Relaxed structures: InGa2N3

In InGa2N3, one N atom in 18 (site 2 of 6) was replaced by C, O or P. All runs used one cell of 36 atoms, in which the atoms and the lattice relaxed.

C substituting for N (site 2 of 6) in InGa2N3 (P3m1), 1 in 18, spin-polarized, relaxed in PBE (VASP):
{"group": "P31m", "cell": {"a": 5.779, "c": 16.481}, "sites": [["C", "1a", 0, 0, 0.8747], ["Ga", "1a", 0, 0, 0.681], ["Ga", "1a", 0, 0, 0.9944], ["Ga", "2b", "1/3", "2/3", 0.6792], ["Ga", "2b", "1/3", "2/3", 0.995], ["Ga", "3c", 0, 0.6656, 0.1528], ["Ga", "3c", 0, 0.6686, 0.8367], ["In", "1a", 0, 0, 0.3231], ["In", "2b", "1/3", "2/3", 0.324], ["In", "3c", 0, 0.6676, 0.5084], ["N", "1a", 0, 0, 0.1905], ["N", "1a", 0, 0, 0.5616], ["N", "2b", "1/3", "2/3", 0.1915], ["N", "2b", "1/3", "2/3", 0.5603], ["N", "2b", "1/3", "2/3", 0.8746], ["N", "3c", 0, 0.6636, 0.7156], ["N", "3c", 0, 0.6637, 0.0342], ["N", "3c", 0, 0.6674, 0.3775]]}

O substituting for N (site 2 of 6) in InGa2N3 (P3m1), 1 in 18, relaxed in PBE (VASP):
{"group": "P31m", "cell": {"a": 5.793, "c": 16.48}, "sites": [["Ga", "1a", 0, 0, 0.0007], ["Ga", "1a", 0, 0, 0.6788], ["Ga", "2b", "1/3", "2/3", 0.678], ["Ga", "2b", "1/3", "2/3", 0.9969], ["Ga", "3c", 0, 0.6518, 0.8358], ["Ga", "3c", 0, 0.6664, 0.1537], ["In", "1a", 0, 0, 0.3238], ["In", "2b", "1/3", "2/3", 0.324], ["In", "3c", 0, 0.6671, 0.5079], ["N", "1a", 0, 0, 0.1882], ["N", "1a", 0, 0, 0.5621], ["N", "2b", "1/3", "2/3", 0.1883], ["N", "2b", "1/3", "2/3", 0.5615], ["N", "2b", "1/3", "2/3", 0.876], ["N", "3c", 0, 0.6668, 0.3768], ["N", "3c", 0, 0.6675, 0.0312], ["N", "3c", 0, 0.6676, 0.7183], ["O", "1a", 0, 0, 0.8758]]}

P substituting for N (site 2 of 6) in InGa2N3 (P3m1), 1 in 18, relaxed in PBE (VASP):
{"group": "P31m", "cell": {"a": 5.846, "c": 16.567}, "sites": [["Ga", "1a", 0, 0, 0.0105], ["Ga", "1a", 0, 0, 0.6802], ["Ga", "2b", "1/3", "2/3", 0.6729], ["Ga", "2b", "1/3", "2/3", 0.9968], ["Ga", "3c", 0, 0.6271, 0.8314], ["Ga", "3c", 0, 0.6609, 0.1567], ["In", "1a", 0, 0, 0.3235], ["In", "2b", "1/3", "2/3", 0.327], ["In", "3c", 0, 0.6703, 0.5077], ["N", "1a", 0, 0, 0.1901], ["N", "1a", 0, 0, 0.5616], ["N", "2b", "1/3", "2/3", 0.1943], ["N", "2b", "1/3", "2/3", 0.5558], ["N", "2b", "1/3", "2/3", 0.8751], ["N", "3c", 0, 0.6565, 0.7119], ["N", "3c", 0, 0.6595, 0.0378], ["N", "3c", 0, 0.6694, 0.3767], ["P", "1a", 0, 0, 0.8736]]}
